Relaxed structures: Ba2AgSb

Films of Ba2AgSb with (110) faces were cut to different thicknesses. Each has the bulk's composition, and bare surfaces. Indices refer to the conventional cell of the ordered crystal (Fm-3m). The in-plane lattice was held at the bulk's, and all atoms relaxed.

Ba2AgSb (Fm-3m), relaxed in PBE (VASP):
{"group": "Fm-3m", "cell": {"a": 8.35}, "sites": [["Ag", "4b", 0, 0, 0.5], ["Ba", "8c", 0.25, 0.25, 0.25], ["Sb", "4a", 0, 0, 0]]}

Ba2AgSb (Fm-3m), relaxed in PBE+D3(BJ) (SIESTA):
{"group": "Fm-3m", "cell": {"a": 8.239}, "sites": [["Ag", "4b", 0, 0, 0.5], ["Ba", "8c", 0.25, 0.25, 0.25], ["Sb", "4a", 0, 0, 0]]}

The (110) surface of Ba2AgSb (Fm-3m), 5.9 Å film, relaxed in PBE (VASP):
8
Lattice="8.3497 0 0 0 5.9041 0 0 0 15.9597" pbc="T T F"
Ba 2.155 0 6.541
Ba 6.195 0 6.541
Ag 0 2.952 6.645
Sb 4.175 2.952 6.644
Sb 0 0 9.315
Ag 4.175 0 9.315
Ba 2.02 2.952 9.419
Ba 6.33 2.952 9.419

The (110) surface of Ba2AgSb (Fm-3m), 5.9 Å film, relaxed in PBE+D3(BJ) (SIESTA):
8
Lattice="8.2385 0 0 0 5.8255 0 0 0 15.9597" pbc="T T F"
Ba 2.094 0 6.517
Ba 6.144 0 6.517
Sb 4.119 2.913 6.635
Ag 0 2.913 6.688
Sb 0 0 9.325
Ag 4.119 0 9.272
Ba 2.025 2.913 9.442
Ba 6.214 2.913 9.442

The (110) surface of Ba2AgSb (Fm-3m), 8.9 Å film, relaxed in PBE (VASP):
12
Lattice="8.3497 0 0 0 5.9041 0 0 0 18.9195" pbc="T T F"
Ba 2.141 0 6.569
Ba 6.209 0 6.569
Ag 0 2.952 6.569
Sb 4.175 2.952 6.574
Sb 0 0 9.46
Ag 4.175 0 9.46
Ba 2.07 2.952 9.46
Ba 6.28 2.952 9.46
Sb 4.175 2.952 12.346
Ba 2.141 0 12.35
Ba 6.209 0 12.35
Ag 0 2.952 12.351

The (110) surface of Ba2AgSb (Fm-3m), 8.9 Å film, relaxed in PBE+D3(BJ) (SIESTA):
12
Lattice="8.2385 0 0 0 5.8255 0 0 0 18.9195" pbc="T T F"
Ba 2.095 0 6.571
Ba 6.144 0 6.571
Ag 0 2.913 6.642
Sb 4.119 2.913 6.571
Sb 0 0 9.46
Ag 4.119 0 9.46
Ba 2.061 2.913 9.46
Ba 6.177 2.913 9.46
Ba 2.095 0 12.349
Ba 6.144 0 12.349
Ag 0 2.913 12.278
Sb 4.119 2.913 12.348

The (110) surface of Ba2AgSb (Fm-3m), 11.8 Å film, relaxed in PBE (VASP):
16
Lattice="8.3497 0 0 0 5.9041 0 0 0 21.8792" pbc="T T F"
Ba 2.145 0 6.559
Ba 6.205 0 6.559
Ag 0 2.952 6.614
Sb 4.175 2.952 6.599
Sb 0 0 9.416
Ag 4.175 0 9.382
Ba 2.084 2.952 9.484
Ba 6.266 2.952 9.484
Ba 2.091 0 12.395
Ba 6.259 0 12.395
Ag 0 2.952 12.497
Sb 4.175 2.952 12.463
Sb 0 0 15.281
Ag 4.175 0 15.265
Ba 2.03 2.952 15.32
Ba 6.319 2.952 15.32

The (110) surface of Ba2AgSb (Fm-3m), 11.8 Å film, relaxed in PBE+D3(BJ) (SIESTA):
16
Lattice="8.2385 0 0 0 5.8255 0 0 0 21.8792" pbc="T T F"
Ba 2.099 0 6.578
Ba 6.14 0 6.578
Sb 4.119 2.913 6.618
Ag 0 2.913 6.696
Sb 0 0 9.431
Ag 4.119 0 9.412
Ba 2.067 2.913 9.509
Ba 6.171 2.913 9.509
Ba 2.052 0 12.371
Ba 6.186 0 12.371
Sb 4.119 2.913 12.449
Ag 0 2.913 12.467
Ag 4.119 0 15.183
Sb 0 0 15.261
Ba 2.02 2.913 15.301
Ba 6.218 2.913 15.301

The (110) surface of Ba2AgSb (Fm-3m), 14.8 Å film, relaxed in PBE (VASP):
20
Lattice="8.3497 0 0 0 5.9041 0 0 0 24.8389" pbc="T T F"
Ba 2.145 0 6.565
Ba 6.205 0 6.565
Ag 0 2.952 6.593
Sb 4.175 2.952 6.589
Sb 0 0 9.433
Ag 4.175 0 9.413
Ba 2.078 2.952 9.472
Ba 6.272 2.952 9.472
Ba 2.075 0 12.419
Ba 6.274 0 12.419
Ag 0 2.952 12.419
Sb 4.175 2.952 12.419
Sb 0 0 15.406
Ag 4.175 0 15.426
Ba 2.078 2.952 15.367
Ba 6.272 2.952 15.367
Ag 0 2.952 18.246
Sb 4.175 2.952 18.249
Ba 2.145 0 18.274
Ba 6.205 0 18.274

The (110) surface of Ba2AgSb (Fm-3m), 14.8 Å film, relaxed in PBE+D3(BJ) (SIESTA):
20
Lattice="8.2385 0 0 0 5.8255 0 0 0 24.8389" pbc="T T F"
Ba 2.099 0 6.607
Ba 6.139 0 6.607
Sb 4.119 2.913 6.631
Ag 0 2.913 6.697
Sb 0 0 9.469
Ag 4.119 0 9.461
Ba 2.06 2.913 9.515
Ba 6.179 2.913 9.515
Ba 2.046 0 12.419
Ba 6.192 0 12.419
Ag 0 2.913 12.419
Sb 4.119 2.913 12.419
Ba 2.06 2.913 15.324
Ba 6.179 2.913 15.324
Sb 0 0 15.37
Ag 4.119 0 15.378
Ag 0 2.913 18.142
Ba 2.099 0 18.232
Ba 6.139 0 18.232
Sb 4.119 2.913 18.208
